Computed properties of CoCu2Al (P2/m)

CoCu2Al was built from NiCu2Al (P2/m; itself made from Al by substitution) by replacing Ni by Co.

Structure relaxed by PBE in the program GPAW.

Computing times, on virtual CPUs of a shared server
Method | k-points | One run
PBE (GPAW) | 9×13×9 | 2.2 min on 2 CPUs
One run is the wall time to compute the 4-atom cell from scratch, at fixed geometry with those k-points, plus any analysis of its bands, orbitals and charges, which differs between methods.

The density of states is a broadened average over interpolated bands, and can be 20% or more from the value at the Fermi level itself. The properties listed below are for a state with no moment on Co. The Fermi velocity is from interpolated bands, which at times puts it 10 to 20% too low.

Property | PBE
Formation energy (eV/atom) | −0.142
Volume per atom (Å³) | 12.04
Density of states at E_F (states/eV per atom) | 0.57
Mean Fermi velocity (10⁵ m/s) | 3.8

It has no band gap in PBE, and the states at the Fermi level are mainly Co d. PBEsol in the program VASP has no result, as it relaxes the crystal to another structure. RevTPSS in the program VASP has no result, as it relaxes the crystal to another structure.

data_CoCu2Al
_symmetry_space_group_name_H-M 'P2/m'
_symmetry_Int_Tables_number 10
_cell_length_a 4.071
_cell_length_b 2.838
_cell_length_c 4.226
_cell_angle_alpha 90
_cell_angle_beta 99.46
_cell_angle_gamma 90
loop_
_atom_site_label
_atom_site_fract_x
_atom_site_fract_y
_atom_site_fract_z
Al1 0 0.5 0.5
Co1 0.5 0 0.5
Cu1 0 0 0
Cu2 0.5 0.5 0